Relaxed structures: TiNbO4

In TiNbO4, one Ti atom in 4 was replaced by Zr or Ru. All runs used one cell of 24 atoms, in which the atoms and the lattice relaxed.

TiNbO4 (Pmma), relaxed in r2SCAN (VASP):
{"group": "Pmma", "cell": {"a": 3.894, "b": 6.154, "c": 9.093}, "sites": [["Nb", "2f", 0.25, 0.5, 0.8542], ["O", "2e", 0.25, 0, 0.414], ["O", "2f", 0.25, 0.5, 0.082], ["O", "4k", 0.25, 0.252, 0.7398], ["Ti", "2e", 0.25, 0, 0.6253]]}

TiNbO4 (Pmma), relaxed in PBEsol (VASP):
{"group": "Pmma", "cell": {"a": 3.889, "b": 6.133, "c": 9.032}, "sites": [["Nb", "2f", 0.25, 0.5, 0.8546], ["O", "2e", 0.25, 0, 0.4123], ["O", "2f", 0.25, 0.5, 0.0828], ["O", "4k", 0.25, 0.2526, 0.7389], ["Ti", "2e", 0.25, 0, 0.6241]]}

Zr substituting for Ti in TiNbO4 (Pmma), 1 in 4, relaxed in r2SCAN (VASP):
{"group": "Fmm2", "cell": {"a": 7.837, "b": 12.449, "c": 18.41}, "sites": [["Nb", "8b", 0.25, 0.25, 0.4482], ["Nb", "8c", 0, 0.2427, 0.3056], ["O", "4a", 0, 0, 0.0809], ["O", "4a", 0, 0, 0.5786], ["O", "8b", 0.25, 0.25, 0.3359], ["O", "8c", 0, 0.1213, 0.2465], ["O", "8c", 0, 0.1341, 0.7492], ["O", "8c", 0, 0.2447, 0.4168], ["O", "8d", 0.2453, 0, 0.1643], ["O", "16e", 0.2458, 0.1252, 0.0033], ["Ti", "4a", 0, 0, 0.1868], ["Ti", "8d", 0.2471, 0, 0.0585], ["Zr", "4a", 0, 0, 0.6902]]}

Zr substituting for Ti in TiNbO4 (Pmma), 1 in 4, relaxed in PBEsol (VASP):
{"group": "Fmm2", "cell": {"a": 7.824, "b": 12.397, "c": 18.319}, "sites": [["Nb", "8b", 0.25, 0.25, 0.4477], ["Nb", "8c", 0, 0.2426, 0.3058], ["O", "4a", 0, 0, 0.0804], ["O", "4a", 0, 0, 0.5781], ["O", "8b", 0.25, 0.25, 0.3356], ["O", "8c", 0, 0.1214, 0.2465], ["O", "8c", 0, 0.1343, 0.749], ["O", "8c", 0, 0.245, 0.4174], ["O", "8d", 0.245, 0, 0.1647], ["O", "16e", 0.2461, 0.1256, 0.0036], ["Ti", "4a", 0, 0, 0.1865], ["Ti", "8d", 0.2471, 0, 0.0589], ["Zr", "4a", 0, 0, 0.6899]]}

Ru substituting for Ti in TiNbO4 (Pmma), 1 in 4, relaxed in r2SCAN (VASP):
24
Lattice="-5.8032 3.83 0.0665 5.8032 3.83 -0.0665 0.0937 -3.83 -9.386" pbc="T T T"
O -2.638 0.962 -8.599
O 3.202 0.962 -8.597
Nb 3.062 -0.965 -8.033
Nb -2.742 -0.94 -7.966
O 1.491 -0.998 -7.215
O 1.491 2.922 -7.215
O -1.392 -0.818 -6.744
O -1.392 2.742 -6.744
Ti 0.173 -0.74 -5.671
Ti 0.173 2.664 -5.671
O 1.1 0.962 -5.489
O 0.29 4.792 -5.421
Ru -0.205 0.962 -3.873
O -0.166 -1.005 -3.83
O -0.166 2.929 -3.83
Ti -0.138 4.792 -3.612
O -1.872 4.792 -2.743
O -1.706 0.962 -2.548
O 1.245 4.792 -2.281
O 1.128 0.962 -1.997
Nb 2.842 4.792 -1.396
Nb -3.038 4.792 -1.336
O 2.932 2.885 -0.759
O -2.872 2.869 -0.692

Ru substituting for Ti in TiNbO4 (Pmma), 1 in 4, relaxed in PBEsol (VASP):
24
Lattice="-5.8834 3.821 0.0804 5.8834 3.821 -0.0804 0.1187 -3.821 -9.2778" pbc="T T T"
O -2.704 0.96 -8.488
O 3.263 0.96 -8.505
Nb 3.121 -0.963 -7.938
Nb -2.763 -0.938 -7.858
O 1.585 -0.98 -7.05
O 1.585 2.9 -7.05
O -1.356 -0.807 -6.697
O -1.356 2.727 -6.697
Ti 0.18 -0.748 -5.609
Ti 0.18 2.668 -5.609
O 1.072 0.96 -5.399
O 0.287 4.781 -5.379
O -0.207 -0.997 -3.777
Ru -0.212 0.96 -3.803
O -0.207 2.917 -3.777
Ti -0.132 4.781 -3.578
O -1.833 4.781 -2.647
O -1.672 0.96 -2.464
O 1.336 4.781 -2.361
O 1.201 0.96 -2.127
Nb 2.883 4.781 -1.391
Nb -3.086 4.781 -1.326
O 2.906 2.878 -0.759
O -2.978 2.863 -0.679
